Relaxed structures: In4AlSb5

Films of In4AlSb5 with (100) faces were cut to different thicknesses. Each has the bulk's composition, and bare surfaces. Indices refer to the conventional cell of the ordered crystal (I-4m2). On the cubic axes of the simpler crystal in which Al and In aren't told apart, (100) is of the type {110}. The in-plane lattice was held at the bulk's, and all atoms relaxed.

In4AlSb5 (I-4m2), relaxed in HSE06:
{"group": "I-4m2", "cell": {"a": 4.583, "c": 32.232}, "sites": [["Al", "2b", 0, 0, 0.5], ["In", "4e", 0, 0, 0.0965], ["In", "4e", 0, 0, 0.3012], ["Sb", "2c", 0, 0.5, 0.25], ["Sb", "4f", 0, 0.5, 0.0449], ["Sb", "4f", 0, 0.5, 0.6476]]}

In4AlSb5 (I-4m2), relaxed in r2SCAN+rVV10:
{"group": "I-4m2", "cell": {"a": 4.568, "c": 32.09}, "sites": [["Al", "2b", 0, 0, 0.5], ["In", "4e", 0, 0, 0.0965], ["In", "4e", 0, 0, 0.3012], ["Sb", "2c", 0, 0.5, 0.25], ["Sb", "4f", 0, 0.5, 0.0449], ["Sb", "4f", 0, 0.5, 0.6476]]}

The (100) surface of In4AlSb5 (I-4m2), 4.6 Å film, relaxed in HSE06:
20
Lattice="4.5827 0 0 0 32.2318 0 0 0 15.2864" pbc="T T F"
Sb 0 14.343 6.042
Sb 0 7.819 6.09
Sb 0 20.753 6.126
Sb 0 27.225 6.243
Sb 0 1.168 6.449
In 2.291 13.212 7.218
In 2.291 19.532 7.207
In 2.291 6.682 7.269
In 2.291 26.062 7.397
Al 2.291 0.19 7.516
Al 0 16.306 7.77
In 0 9.946 7.889
In 0 22.798 8.018
In 0 3.417 8.079
In 0 29.327 8.068
Sb 2.291 17.284 8.837
Sb 2.291 11.109 9.044
Sb 2.291 4.637 9.16
Sb 2.291 23.934 9.197
Sb 2.291 30.459 9.244

The (100) surface of In4AlSb5 (I-4m2), 4.6 Å film, relaxed in PBEsol:
20
Lattice="4.5728 0 0 0 32.0255 0 0 0 15.2864" pbc="T T F"
Sb 0 14.334 5.941
Sb 0 7.785 6.215
Sb 0 20.453 6.207
Sb 0 1.034 6.308
Sb 0 27.193 6.258
In 2.286 13.235 7.155
In 2.286 6.627 7.358
In 2.286 19.296 7.35
In 2.286 25.998 7.373
Al 2.286 0.154 7.475
Al 0 16.167 7.811
In 0 3.283 7.936
In 0 9.986 7.914
In 0 22.64 7.928
In 0 29.248 8.132
Sb 2.286 11.18 9.028
Sb 2.286 17.047 8.979
Sb 2.286 4.44 9.08
Sb 2.286 23.797 9.072
Sb 2.286 30.346 9.346

The (100) surface of In4AlSb5 (I-4m2), 4.6 Å film, relaxed in r2SCAN:
20
Lattice="4.5895 0 0 0 32.2621 0 0 0 15.2864" pbc="T T F"
Sb 0 7.822 6.077
Sb 0 14.349 6.052
Sb 0 20.782 6.123
Sb 0 27.236 6.241
Sb 0 1.173 6.46
In 2.295 13.215 7.225
In 2.295 19.567 7.211
In 2.295 6.696 7.268
In 2.295 26.082 7.406
Al 2.295 0.193 7.518
Al 0 16.324 7.768
In 0 9.951 7.88
In 0 22.827 8.019
In 0 3.436 8.075
In 0 29.346 8.061
Sb 2.295 17.304 8.827
Sb 2.295 11.105 9.046
Sb 2.295 4.651 9.164
Sb 2.295 23.954 9.209
Sb 2.295 30.48 9.235

The (100) surface of In4AlSb5 (I-4m2), 6.9 Å film, relaxed in HSE06:
30
Lattice="4.5827 0 0 0 32.2318 0 0 0 17.5728" pbc="T T F"
Sb 0 1.45 6.242
Sb 0 8.079 6.199
Sb 0 20.965 6.2
Sb 0 27.524 6.198
Sb 0 14.716 6.328
In 2.291 6.627 6.918
In 2.291 19.515 6.924
In 2.291 26.072 6.921
Al 2.291 0.228 6.989
In 2.291 13.235 6.975
In 0 2.788 8.786
Sb 2.291 4.502 8.786
In 0 9.338 8.786
Sb 2.291 11.058 8.786
Al 0 15.859 8.786
Sb 2.291 17.377 8.786
In 0 22.225 8.786
Sb 2.291 23.945 8.786
In 0 28.775 8.786
Sb 2.291 30.497 8.786
Al 2.291 0.228 10.584
In 2.291 13.235 10.598
In 2.291 19.515 10.649
In 2.291 6.627 10.655
In 2.291 26.072 10.652
Sb 0 14.716 11.245
Sb 0 1.45 11.331
Sb 0 8.079 11.374
Sb 0 20.965 11.373
Sb 0 27.524 11.375

The (100) surface of In4AlSb5 (I-4m2), 6.9 Å film, relaxed in PBEsol:
30
Lattice="4.5728 0 0 0 32.0255 0 0 0 17.5728" pbc="T T F"
Sb 0 1.455 6.238
Sb 0 8.04 6.2
Sb 0 20.838 6.199
Sb 0 27.353 6.198
Sb 0 14.631 6.32
In 2.286 6.599 6.944
In 2.286 19.4 6.948
In 2.286 25.912 6.946
Al 2.286 0.24 7.014
In 2.286 13.165 7
In 0 2.746 8.786
Sb 2.286 4.46 8.786
In 0 9.256 8.786
Sb 2.286 10.974 8.786
Al 0 15.731 8.786
Sb 2.286 17.25 8.786
In 0 22.053 8.786
Sb 2.286 23.773 8.786
In 0 28.559 8.786
Sb 2.286 30.281 8.786
Al 2.286 0.24 10.559
In 2.286 6.599 10.629
In 2.286 13.165 10.573
In 2.286 19.4 10.624
In 2.286 25.912 10.627
Sb 0 1.455 11.334
Sb 0 14.631 11.253
Sb 0 8.04 11.373
Sb 0 20.838 11.374
Sb 0 27.353 11.375

The (100) surface of In4AlSb5 (I-4m2), 6.9 Å film, relaxed in r2SCAN:
30
Lattice="4.5895 0 0 0 32.2621 0 0 0 17.5728" pbc="T T F"
Sb 0 1.446 6.234
Sb 0 8.085 6.193
Sb 0 20.989 6.193
Sb 0 27.555 6.192
Sb 0 14.732 6.325
In 2.295 6.633 6.918
In 2.295 19.539 6.923
In 2.295 26.103 6.921
Al 2.295 0.223 6.979
In 2.295 13.251 6.976
In 0 2.78 8.786
Sb 2.295 4.5 8.786
In 0 9.338 8.786
Sb 2.295 11.064 8.786
Al 0 15.876 8.786
Sb 2.295 17.396 8.786
In 0 22.242 8.786
Sb 2.295 23.969 8.786
In 0 28.799 8.786
Sb 2.295 30.529 8.786
Al 2.295 0.223 10.594
In 2.295 13.251 10.596
In 2.295 6.633 10.655
In 2.295 19.539 10.65
In 2.295 26.103 10.652
Sb 0 14.732 11.248
Sb 0 1.446 11.339
Sb 0 8.085 11.379
Sb 0 20.989 11.379
Sb 0 27.555 11.381

The (100) surface of In4AlSb5 (I-4m2), 9.1 Å film, relaxed in HSE06:
40
Lattice="4.5827 0 0 0 32.2318 0 0 0 19.8592" pbc="T T F"
Sb 0 8.06 6.106
Sb 0 20.941 6.143
Sb 0 1.41 6.24
Sb 0 27.529 6.202
Sb 0 14.73 6.266
In 2.291 6.706 7.01
In 2.291 19.575 7.029
Al 2.291 0.281 7.137
In 2.291 13.334 7.083
In 2.291 26.159 7.088
In 0 2.943 8.64
In 0 9.488 8.563
Al 0 15.972 8.633
In 0 22.351 8.61
In 0 28.922 8.678
Sb 2.291 11.149 8.828
Sb 2.291 17.438 8.843
Sb 2.291 4.608 8.868
Sb 2.291 24.013 8.896
Sb 2.291 30.593 8.964
Sb 0 14.477 10.896
Sb 0 1.322 11.016
Sb 0 7.897 10.964
Sb 0 20.724 10.991
Sb 0 27.265 11.031
In 2.291 6.235 11.249
In 2.291 12.806 11.181
In 2.291 19.059 11.219
Al 2.291 32.088 11.226
In 2.291 25.604 11.296
Al 0 16.397 12.723
In 0 3.459 12.83
In 0 10.043 12.771
In 0 22.822 12.849
In 0 29.45 12.777
Sb 2.291 17.526 13.619
Sb 2.291 30.846 13.594
Sb 2.291 4.826 13.716
Sb 2.291 11.413 13.657
Sb 2.291 24.176 13.753

The (100) surface of In4AlSb5 (I-4m2), 9.1 Å film, relaxed in PBEsol:
40
Lattice="4.5728 0 0 0 32.0255 0 0 0 19.8592" pbc="T T F"
Sb 0 8.029 6.117
Sb 0 1.421 6.22
Sb 0 20.791 6.15
Sb 0 27.346 6.19
Sb 0 14.637 6.28
In 2.286 6.691 7.045
Al 2.286 0.307 7.143
In 2.286 13.264 7.137
In 2.286 19.451 7.073
In 2.286 25.999 7.11
In 0 2.921 8.628
In 0 9.421 8.581
In 0 22.191 8.609
Al 0 15.855 8.652
In 0 28.73 8.658
Sb 2.286 4.575 8.873
Sb 2.286 11.07 8.861
Sb 2.286 17.311 8.875
Sb 2.286 23.844 8.897
Sb 2.286 30.389 8.946
Sb 0 14.376 10.913
Sb 0 1.299 10.984
Sb 0 7.831 10.962
Sb 0 20.588 10.986
Sb 0 27.083 10.999
In 2.286 6.179 11.25
In 2.286 12.717 11.201
In 2.286 18.934 11.231
Al 2.286 31.867 11.207
In 2.286 25.433 11.278
In 0 9.987 12.749
Al 0 16.32 12.716
In 0 29.277 12.723
In 0 3.438 12.786
In 0 22.704 12.814
Sb 2.286 17.434 13.639
Sb 2.286 30.65 13.58
Sb 2.286 4.779 13.709
Sb 2.286 11.333 13.669
Sb 2.286 24.041 13.742

The (100) surface of In4AlSb5 (I-4m2), 9.1 Å film, relaxed in r2SCAN:
40
Lattice="4.5895 0 0 0 32.2621 0 0 0 19.8592" pbc="T T F"
Sb 0 8.077 6.103
Sb 0 20.959 6.135
Sb 0 1.412 6.228
Sb 0 27.557 6.193
Sb 0 14.746 6.27
In 2.295 6.722 7.009
In 2.295 19.595 7.027
Al 2.295 0.28 7.116
In 2.295 13.347 7.086
In 2.295 26.188 7.082
In 0 2.943 8.636
In 0 9.492 8.572
Al 0 15.986 8.642
In 0 22.363 8.609
In 0 28.948 8.675
Sb 2.295 11.156 8.83
Sb 2.295 17.453 8.843
Sb 2.295 4.612 8.86
Sb 2.295 24.03 8.885
Sb 2.295 30.624 8.948
Sb 0 14.493 10.911
Sb 0 1.322 11.016
Sb 0 7.899 10.975
Sb 0 20.743 11
Sb 0 27.287 11.029
In 2.295 6.232 11.25
In 2.295 12.817 11.184
In 2.295 19.074 11.223
Al 2.295 32.117 11.217
In 2.295 25.623 11.287
Al 0 16.411 12.743
In 0 3.464 12.832
In 0 10.057 12.777
In 0 29.478 12.774
In 0 22.853 12.85
Sb 2.295 17.543 13.632
Sb 2.295 30.877 13.589
Sb 2.295 4.828 13.724
Sb 2.295 11.426 13.666
Sb 2.295 24.208 13.756

The (100) surface of In4AlSb5 (I-4m2), 9.1 Å film, relaxed in r2SCAN+rVV10:
40
Lattice="4.5681 0 0 0 32.0931 0 0 0 19.8592" pbc="T T F"
Sb 0 8.024 6.096
Sb 0 20.871 6.132
Sb 0 1.401 6.237
Sb 0 27.426 6.212
Sb 0 14.67 6.25
In 2.284 6.678 7.022
In 2.284 19.509 7.033
Al 2.284 0.273 7.137
In 2.284 13.277 7.083
In 2.284 26.06 7.113
In 0 2.916 8.645
In 0 9.433 8.557
Al 0 15.904 8.619
In 0 22.246 8.611
In 0 28.793 8.696
Sb 2.284 11.091 8.822
Sb 2.284 17.365 8.834
Sb 2.284 4.58 8.874
Sb 2.284 23.905 8.904
Sb 2.284 30.463 8.979
Sb 0 14.416 10.881
Sb 0 1.318 11.025
Sb 0 7.858 10.955
Sb 0 20.626 10.985
Sb 0 27.138 11.038
In 2.284 6.2 11.248
In 2.284 12.746 11.163
In 2.284 18.963 11.214
Al 2.284 31.95 11.24
In 2.284 25.479 11.302
In 0 10.013 12.746
Al 0 16.319 12.723
In 0 3.463 12.826
In 0 22.725 12.837
In 0 29.323 12.776
Sb 2.284 11.379 13.647
Sb 2.284 17.448 13.622
Sb 2.284 30.717 13.609
Sb 2.284 4.824 13.727
Sb 2.284 24.071 13.763
